Relaxed structures: Na2ScCrO4

In Na2ScCrO4, one Cr atom in 4 was replaced by Co or Sn. All runs used one cell of 32 atoms, in which the atoms and the lattice relaxed.

Na2ScCrO4 (P2/m), spin-polarized, relaxed in r2SCAN+rVV10:
{"group": "P2/m", "cell": {"a": 5.266, "b": 3.068, "c": 5.62, "beta": 108.45}, "sites": [["Cr", "1g", 0.5, 0, 0.5], ["Na", "1a", 0, 0, 0], ["Na", "1e", 0.5, 0.5, 0], ["O", "2m", 0.2441, 0, 0.7055], ["O", "2n", 0.2769, 0.5, 0.2989], ["Sc", "1f", 0, 0.5, 0.5]]}

Na2ScCrO4 (P2/m), spin-polarized, relaxed in r2SCAN0:
{"group": "P2/m", "cell": {"a": 5.266, "b": 3.06, "c": 5.615, "beta": 108.39}, "sites": [["Cr", "1g", 0.5, 0, 0.5], ["Na", "1a", 0, 0, 0], ["Na", "1e", 0.5, 0.5, 0], ["O", "2m", 0.2439, 0, 0.7033], ["O", "2n", 0.2773, 0.5, 0.3007], ["Sc", "1f", 0, 0.5, 0.5]]}

Co substituting for Cr in Na2ScCrO4 (P2/m), 1 in 4, spin-polarized, relaxed in r2SCAN:
{"group": "C2/m", "cell": {"a": 10.582, "b": 12.302, "c": 6.4, "beta": 123.13}, "sites": [["Co", "2c", 0, 0, 0.5], ["Cr", "2d", 0, 0.5, 0.5], ["Cr", "4h", 0, 0.2504, 0.5], ["Na", "2a", 0, 0, 0], ["Na", "2b", 0, 0.5, 0], ["Na", "4g", 0, 0.2506, 0], ["Na", "8j", 0.2499, 0.1246, 0.9995], ["O", "4i", 0.2302, 0.5, 0.7043], ["O", "4i", 0.2363, 0, 0.7093], ["O", "8j", 0.0113, 0.3747, 0.3005], ["O", "8j", 0.0118, 0.1253, 0.2998], ["O", "8j", 0.23, 0.2501, 0.7041], ["Sc", "8j", 0.2493, 0.3752, 0.4989]]}

Co substituting for Cr in Na2ScCrO4 (P2/m), 1 in 4, spin-polarized, relaxed in PBEsol (doubtful):
{"group": "C2/m", "cell": {"a": 10.42, "b": 12.215, "c": 6.37, "beta": 122.6}, "sites": [["Co", "2c", 0, 0, 0.5], ["Cr", "2d", 0, 0.5, 0.5], ["Cr", "4h", 0, 0.2488, 0.5], ["Na", "2a", 0, 0, 0], ["Na", "2b", 0, 0.5, 0], ["Na", "4g", 0, 0.2501, 0], ["Na", "8j", 0.2495, 0.1244, 0.9997], ["O", "4i", 0.2271, 0, 0.7041], ["O", "4i", 0.2303, 0.5, 0.7036], ["O", "8j", 0.0096, 0.1231, 0.3034], ["O", "8j", 0.0115, 0.3747, 0.3008], ["O", "8j", 0.2307, 0.2504, 0.7049], ["Sc", "8j", 0.2484, 0.1244, 0.5008]]}

Co substituting for Cr in Na2ScCrO4 (P2/m), 1 in 4, spin-polarized, relaxed in r2SCAN+rVV10:
{"group": "C2/m", "cell": {"a": 10.552, "b": 12.27, "c": 6.372, "beta": 123.17}, "sites": [["Co", "2c", 0, 0, 0.5], ["Cr", "2d", 0, 0.5, 0.5], ["Cr", "4h", 0, 0.2504, 0.5], ["Na", "2a", 0, 0, 0], ["Na", "2b", 0, 0.5, 0], ["Na", "4g", 0, 0.2506, 0], ["Na", "8j", 0.2498, 0.1246, 0.9995], ["O", "4i", 0.2305, 0.5, 0.7054], ["O", "4i", 0.2365, 0, 0.7103], ["O", "8j", 0.0109, 0.3747, 0.2994], ["O", "8j", 0.0114, 0.1253, 0.2988], ["O", "8j", 0.2304, 0.2501, 0.7052], ["Sc", "8j", 0.2493, 0.3752, 0.4989]]}

Co substituting for Cr in Na2ScCrO4 (P2/m), 1 in 4, spin-polarized, relaxed in r2SCAN0:
{"group": "C2/m", "cell": {"a": 10.547, "b": 12.233, "c": 6.371, "beta": 123.24}, "sites": [["Co", "2c", 0, 0, 0.5], ["Cr", "2d", 0, 0.5, 0.5], ["Cr", "4h", 0, 0.2502, 0.5], ["Na", "2a", 0, 0, 0], ["Na", "2b", 0, 0.5, 0], ["Na", "4g", 0, 0.2504, 0], ["Na", "8j", 0.25, 0.1247, 0.9997], ["O", "4i", 0.2296, 0.5, 0.7032], ["O", "4i", 0.2343, 0, 0.7074], ["O", "8j", 0.0116, 0.3747, 0.301], ["O", "8j", 0.0119, 0.1249, 0.3012], ["O", "8j", 0.2296, 0.2501, 0.7032], ["Sc", "8j", 0.2493, 0.3752, 0.4987]]}

Sn substituting for Cr in Na2ScCrO4 (P2/m), 1 in 4, spin-polarized, relaxed in r2SCAN:
{"group": "C2/m", "cell": {"a": 10.739, "b": 12.5, "c": 6.444, "beta": 123.42}, "sites": [["Cr", "2d", 0, 0.5, 0.5], ["Cr", "4h", 0, 0.2525, 0.5], ["Na", "2a", 0, 0, 0], ["Na", "2b", 0, 0.5, 0], ["Na", "4g", 0, 0.2539, 0], ["Na", "8j", 0.248, 0.3732, 0.9978], ["O", "4i", 0.2305, 0.5, 0.705], ["O", "4i", 0.2474, 0, 0.713], ["O", "8j", 0.0109, 0.3763, 0.3028], ["O", "8j", 0.015, 0.1358, 0.2934], ["O", "8j", 0.2283, 0.2491, 0.7017], ["Sc", "8j", 0.2446, 0.3733, 0.5003], ["Sn", "2c", 0, 0, 0.5]]}

Sn substituting for Cr in Na2ScCrO4 (P2/m), 1 in 4, spin-polarized, relaxed in PBEsol:
{"group": "C2/m", "cell": {"a": 10.663, "b": 12.469, "c": 6.434, "beta": 123.05}, "sites": [["Cr", "2d", 0, 0.5, 0.5], ["Cr", "4h", 0, 0.2524, 0.5], ["Na", "2a", 0, 0, 0], ["Na", "2b", 0, 0.5, 0], ["Na", "4g", 0, 0.2537, 0], ["Na", "8j", 0.2479, 0.3732, 0.9978], ["O", "4i", 0.2301, 0.5, 0.7043], ["O", "4i", 0.2478, 0, 0.7128], ["O", "8j", 0.0103, 0.3766, 0.3035], ["O", "8j", 0.0152, 0.1364, 0.2959], ["O", "8j", 0.2282, 0.249, 0.7014], ["Sc", "8j", 0.2431, 0.3731, 0.4994], ["Sn", "2c", 0, 0, 0.5]]}

Sn substituting for Cr in Na2ScCrO4 (P2/m), 1 in 4, spin-polarized, relaxed in r2SCAN+rVV10:
{"group": "C2/m", "cell": {"a": 10.706, "b": 12.467, "c": 6.414, "beta": 123.47}, "sites": [["Cr", "2d", 0, 0.5, 0.5], ["Cr", "4h", 0, 0.2526, 0.5], ["Na", "2a", 0, 0, 0], ["Na", "2b", 0, 0.5, 0], ["Na", "4g", 0, 0.2543, 0], ["Na", "8j", 0.2482, 0.3732, 0.998], ["O", "4i", 0.2309, 0.5, 0.7062], ["O", "4i", 0.2474, 0, 0.7139], ["O", "8j", 0.0104, 0.3764, 0.3015], ["O", "8j", 0.0146, 0.1357, 0.2925], ["O", "8j", 0.2287, 0.249, 0.703], ["Sc", "8j", 0.2447, 0.3733, 0.5004], ["Sn", "2c", 0, 0, 0.5]]}

Sn substituting for Cr in Na2ScCrO4 (P2/m), 1 in 4, spin-polarized, relaxed in r2SCAN0:
{"group": "C2/m", "cell": {"a": 10.702, "b": 12.43, "c": 6.421, "beta": 123.52}, "sites": [["Cr", "2d", 0, 0.5, 0.5], ["Cr", "4h", 0, 0.2528, 0.5], ["Na", "2a", 0, 0, 0], ["Na", "2b", 0, 0.5, 0], ["Na", "4g", 0, 0.2542, 0], ["Na", "8j", 0.248, 0.3731, 0.9978], ["O", "4i", 0.2298, 0.5, 0.7039], ["O", "4i", 0.247, 0, 0.712], ["O", "8j", 0.0114, 0.3762, 0.304], ["O", "8j", 0.0154, 0.1358, 0.2933], ["O", "8j", 0.2276, 0.2492, 0.7006], ["Sc", "8j", 0.2455, 0.3734, 0.5009], ["Sn", "2c", 0, 0, 0.5]]}
